MgHgSi2As3P (P1)

This crystal was built from MgHgSn2As4 (I-4) by replacing 25% of the As by P in an ordered pattern, then replacing Sn by Si.

Structure relaxed by r2SCAN in our DFT code. Relaxed separately: the hybrid HSE06 (our DFT code) and PBEsol (our DFT code).

Computing times, on virtual CPUs of a shared AMD EPYC server
Method | k-points | One run
r2SCAN (our DFT code) | 5×5×6 | 2.5 min on 1 CPU
PBEsol (our DFT code) | 5×5×6 | 88 s on 1 CPU
r2SCAN+rVV10 (VASP) | 5×5×6 | not given
MGGAC (VASP) | 5×5×6 | not given
HSE06 (our DFT code) | 3×3×3 | 87 s on 1 CPU
HISS (our DFT code) | 3×3×3 | 76 s on 1 CPU
One run is the wall time to compute the 8-atom cell from scratch, at fixed geometry with those k-points, plus any analysis of its bands, orbitals and charges, which differs between methods. Semilocal runs correct the energies, forces and stresses of HSE06 (our DFT code) and HISS (our DFT code) for a coarse k-mesh, and a single run's time leaves them out.

Spin-orbit coupling is left out of the properties listed below, though the crystal holds Hg. The formation energy's elemental references include orthorhombic P. The HSE06 k-mesh is coarse, which can put its gap about 0.1 eV off.

The crystal is triclinic (P1). Its primitive cell in extended XYZ format, in Å:
8
Lattice="-2.9601 2.938 -5.3859 2.8772 -2.929 -5.3759 -2.8582 -2.9378 5.3741" pbc="T T T"
Mg -5.768 -0.042 0.043
P -1.506 1.209 -4.059
As -1.291 -1.467 -6.71
As -1.406 -4.16 1.309
As -1.672 -1.417 -1.319
Si -2.929 -2.902 0.012
Si -2.901 0.035 -2.716
Hg -0.07 -2.975 -2.741

At 0 K, r2SCAN finds no imaginary vibration at the zone centre, though the machine-learned potential PET-OMAD-S+D3(BJ) finds a vibration that is very soft or unstable.

Band gap (eV): r2SCAN gives 1.36, HSE06 gives 1.75, PBEsol gives 0.96
Formation energy (eV/atom): r2SCAN gives −0.260, HSE06 gives −0.262, PBEsol gives −0.177
Volume per atom (Å³): r2SCAN gives 22.96, HSE06 gives 22.94, PBEsol gives 22.77
Bulk modulus (GPa): PBEsol gives 68
Harmonic-mean electron mass (m_e): r2SCAN gives 0.141, HSE06 gives 0.151, PBEsol gives 0.107

In r2SCAN the gap is direct; the valence edge is mainly As p and P p. MGGAC in the program VASP disagrees on the harmonic-mean electron mass, giving 0.271 m_e.